Relaxed structures: GaAs

Hydrostatic pressure was applied to GaAs. The atoms and the lattice relaxed at each pressure.

GaAs (P63mc), at 0.5 GPa, relaxed in PBE (GPAW):
{"group": "P6_3mc", "cell": {"a": 4.056, "c": 6.681}, "sites": [["As", "2b", "1/3", "2/3", 0.374], ["Ga", "2b", "1/3", "2/3", 0]]}

GaAs (P63mc), at 1 GPa, relaxed in PBE (GPAW):
{"group": "P6_3mc", "cell": {"a": 4.045, "c": 6.664}, "sites": [["As", "2b", "1/3", "2/3", 0.374], ["Ga", "2b", "1/3", "2/3", 0]]}

GaAs (P63mc), at 2 GPa, relaxed in PBE (GPAW):
{"group": "P6_3mc", "cell": {"a": 4.026, "c": 6.633}, "sites": [["As", "2b", "1/3", "2/3", 0.374], ["Ga", "2b", "1/3", "2/3", 0]]}
